Relaxed structures: La2PbTiO6

In La2PbTiO6, one O atom in 24 (site 1 of 2) was replaced by N, F or P. All runs used one cell of 40 atoms, in which the atoms and the lattice relaxed.

La2PbTiO6 (R3), relaxed in PBEsol:
{"group": "R3", "cell": {"a": 5.89, "c": 15.146}, "sites": [["La", "3a", 0, 0, 0.2309], ["La", "3a", 0, 0, 0.7253], ["O", "9b", 0.0031, 0.7383, 0.1063], ["O", "9b", 0.0632, 0.3642, 0.6227], ["Pb", "3a", 0, 0, 0.4976], ["Ti", "3a", 0, 0, 0.0131]]}

La2PbTiO6 (R3), relaxed in HISS:
{"group": "R3", "cell": {"a": 5.861, "c": 15.639}, "sites": [["La", "3a", 0, 0, 0.2287], ["La", "3a", 0, 0, 0.7199], ["O", "9b", 0.0095, 0.7372, 0.1054], ["O", "9b", 0.06, 0.3725, 0.6265], ["Pb", "3a", 0, 0, 0.4948], ["Ti", "3a", 0, 0, 0.0149]]}

N substituting for O (site 1 of 2) in La2PbTiO6 (R3), 1 in 24, spin-polarized, relaxed in PBEsol:
40
Lattice="5.8753 -3.3745 4.9613 0.0244 6.8353 4.9905 -5.8839 -3.4076 4.9498" pbc="T T T"
Ti 0.012 -0.01 0.232
La -0.03 0.019 3.53
O -1.003 -2.08 4.248
O -1.283 2.026 4.153
O 2.268 0.182 4.303
Ti -0.004 -3.427 5.127
Ti -2.886 1.674 5.172
Ti 2.955 1.729 5.164
La -2.91 -1.704 5.878
La 2.949 -1.663 5.921
La -0.01 3.435 5.902
N -1.963 0.44 6.447
O -2.237 3.214 6.442
O -1.54 -3.452 6.517
O 0.714 -1.966 6.547
O 3.757 0.423 6.526
O 4.335 -3.385 6.592
O -5.096 -2.093 6.598
O 1.376 1.657 6.573
O 0.78 5.481 6.627
Pb 2.92 -5.06 7.435
Pb -5.843 -0.024 7.403
Pb -0.001 0.032 7.412
Pb 2.936 5.115 7.473
La -0.027 -3.377 8.428
La -2.914 1.726 8.42
La 2.965 1.672 8.474
O 1.812 -0.322 9.149
O -1.26 -1.446 9.212
O -0.621 1.863 9.212
O -0.988 -5.393 9.298
O 2.213 -3.218 9.283
O -3.949 -0.294 9.266
O 5.223 1.915 9.288
O -4.168 3.583 9.307
O 1.739 3.604 9.317
La 0.022 0.026 10.851
O 1.483 -1.644 11.53
O -2.2 -0.34 11.52
O 0.787 2.126 11.525

F substituting for O (site 1 of 2) in La2PbTiO6 (R3), 1 in 24, spin-polarized, relaxed in PBEsol:
40
Lattice="5.8913 -3.3902 5.0632 -0.0062 6.8578 5.1211 -5.913 -3.3956 5.0843" pbc="T T T"
Ti -0.035 -0.043 0.219
La -0.005 0.06 3.489
O 2.294 0.204 4.434
O -1.344 1.849 4.412
O -0.825 -1.921 4.495
Ti 0.028 -3.364 5.346
Ti 2.969 1.739 5.295
La -2.993 -1.786 5.581
La 2.98 -1.623 5.981
La 0.005 3.387 5.954
O -5.092 -2.054 6.622
O -1.596 -3.304 6.697
O 4.366 -3.321 6.714
O 3.83 0.459 6.692
O 1.422 1.665 6.724
O 0.84 -1.982 6.831
F -2.376 0.118 6.849
O -2.079 2.739 6.762
O 0.698 5.462 6.779
Pb -5.817 0.025 7.538
Pb -3.012 -4.991 7.577
Pb 0.067 -0.004 7.633
La -0.07 -3.367 8.625
La 2.973 1.838 8.614
La -2.938 1.719 8.675
O 1.865 -0.218 9.429
O -1.016 -5.45 9.465
O -3.978 -0.294 9.536
O 5.159 1.873 9.528
O 2.123 -3.107 9.581
O -1.256 -1.406 9.554
O -0.712 1.976 9.604
O -4.268 3.427 9.55
O 1.73 3.626 9.64
Ti 2.821 -1.55 10.312
La -0.09 0.121 11.146
O 1.387 -1.577 11.795
O -2.267 -0.197 11.807
O 0.68 2.191 11.921
Pb 2.959 1.707 12.242

P substituting for O (site 1 of 2) in La2PbTiO6 (R3), 1 in 24, spin-polarized, relaxed in PBEsol:
40
Lattice="6.0483 -3.4525 5.2653 0.0595 6.8877 5.1861 -5.787 -3.372 5.0215" pbc="T T T"
Ti -0.045 -0.072 0.257
La 0.039 -0.056 3.597
O -0.84 -2.185 4.373
O -1.259 2.001 4.397
O 2.279 0.191 4.641
Ti 0.156 -3.44 5.325
Ti 2.994 1.738 5.452
La -2.852 -1.865 5.838
La 3.115 -1.728 6.078
La 0.042 3.369 6.096
P -1.343 0.538 6.217
O -1.467 -3.434 6.705
O 0.922 -2.158 6.736
O -4.981 -2.071 6.734
O 4.514 -3.476 6.881
O 3.903 0.323 6.933
O 1.628 1.817 6.939
O -2.14 3.343 6.902
O 0.844 5.448 6.872
Pb 3.023 -5.079 7.757
Pb 6.06 -0.093 7.804
Pb 0.517 -0.026 7.83
Pb 2.934 5.121 7.773
La 0.012 -3.395 8.628
La -2.713 1.819 8.661
La 3.254 1.816 8.796
O -0.695 -5.506 9.645
O 2.147 -2.976 9.597
O -3.711 -0.259 9.574
O -4.002 3.553 9.636
O -1.069 -1.526 9.698
O -0.502 1.863 9.67
O 1.93 3.599 9.697
O 2.218 -0.031 9.835
O 5.444 1.854 9.794
Ti 2.91 -1.593 10.49
La 0.174 0.074 11.222
O -1.972 -0.187 11.936
O 1.735 -1.676 12
O 0.97 2.072 12.003

P substituting for O (site 1 of 2) in La2PbTiO6 (R3), 1 in 24, spin-polarized, relaxed in HSE06:
40
Lattice="6.0497 -3.451 5.3893 0.0769 6.9468 5.3289 -5.7754 -3.3832 5.1165" pbc="T T T"
Ti -0.058 -0.071 0.296
La 0.039 -0.046 3.689
O -0.772 -2.178 4.519
O -1.233 2.014 4.545
O 2.232 0.251 4.808
Ti 0.187 -3.464 5.436
Ti 2.979 1.784 5.586
La -2.834 -1.917 5.936
La 3.131 -1.719 6.166
La 0.04 3.434 6.239
P -1.371 0.536 6.383
O -1.484 -3.472 6.849
O 0.94 -2.169 6.861
O -4.958 -2.039 6.91
O 4.519 -3.468 7.047
O 3.93 0.283 7.128
O 1.633 1.852 7.098
O 0.902 5.503 7.068
O -2.088 3.469 7.16
Pb 3.006 -5.053 7.918
Pb 0.565 0.004 7.927
Pb 6.066 -0.093 7.962
Pb 2.959 5.143 7.953
La 0.014 -3.381 8.768
La -2.72 1.885 8.829
La 3.286 1.834 8.979
O 2.124 -2.881 9.779
O -3.664 -0.217 9.839
O -0.618 -5.484 9.914
O -1.09 -1.552 9.922
O -0.511 1.939 9.909
O -3.984 3.569 9.908
O 1.957 3.583 9.96
O 2.287 0.011 10.077
O 5.424 1.949 10.119
Ti 2.912 -1.579 10.706
La 0.192 0.117 11.379
O 1.759 -1.627 12.223
O -1.935 -0.151 12.21
O 0.998 2.091 12.266

P substituting for O (site 1 of 2) in La2PbTiO6 (R3), 1 in 24, spin-polarized, relaxed in HISS:
40
Lattice="6.0246 -3.429 5.3571 0.0755 6.918 5.3083 -5.7759 -3.3746 5.1056" pbc="T T T"
Ti -0.048 -0.064 0.298
La 0.024 -0.047 3.681
O -0.789 -2.184 4.481
O -1.24 2.012 4.538
O 2.204 0.259 4.803
Ti 0.173 -3.456 5.412
Ti 2.97 1.772 5.581
La -2.847 -1.902 5.897
La 3.105 -1.709 6.131
La 0.04 3.427 6.224
P -1.374 0.516 6.389
O -1.495 -3.478 6.795
O 0.907 -2.16 6.81
O -4.988 -2.034 6.863
O 4.486 -3.48 6.994
O 0.925 5.495 7.034
O 3.916 0.315 7.077
O 1.616 1.83 7.083
O -2.124 3.445 7.089
Pb 2.985 -5.047 7.87
Pb 6.039 -0.081 7.923
Pb 0.565 0.019 7.911
Pb 2.959 5.144 7.924
La 0.019 -3.358 8.735
La -2.736 1.853 8.819
La 3.278 1.842 8.962
O 2.119 -2.84 9.758
O -3.682 -0.227 9.814
O -0.509 1.915 9.85
O -0.639 -5.464 9.87
O -1.119 -1.554 9.892
O -3.996 3.553 9.865
O 1.933 3.574 9.916
O 2.266 0.028 10.049
O 5.42 1.945 10.067
Ti 2.91 -1.539 10.681
La 0.167 0.105 11.345
O 1.732 -1.624 12.182
O -1.98 -0.128 12.154
O 0.993 2.089 12.199
